Relaxed structures: Ba2TiSnO6

The Ti and Sn atoms of Ba2TiSnO6 were arranged in different patterns on the sites that they share. All patterns used one cell of 20 atoms with 4 of these sites, and the atoms and the lattice relaxed.

Ba2TiSnO6 (P4/mmm), relaxed in PBEsol (Quantum ESPRESSO):
{"group": "P4/mmm", "cell": {"a": 5.719, "c": 4.066}, "sites": [["Ba", "2e", 0, 0.5, 0.5], ["O", "1b", 0, 0, 0.5], ["O", "1d", 0.5, 0.5, 0.5], ["O", "4j", 0.2573, 0.2573, 0], ["Sn", "1a", 0, 0, 0], ["Ti", "1c", 0.5, 0.5, 0]]}
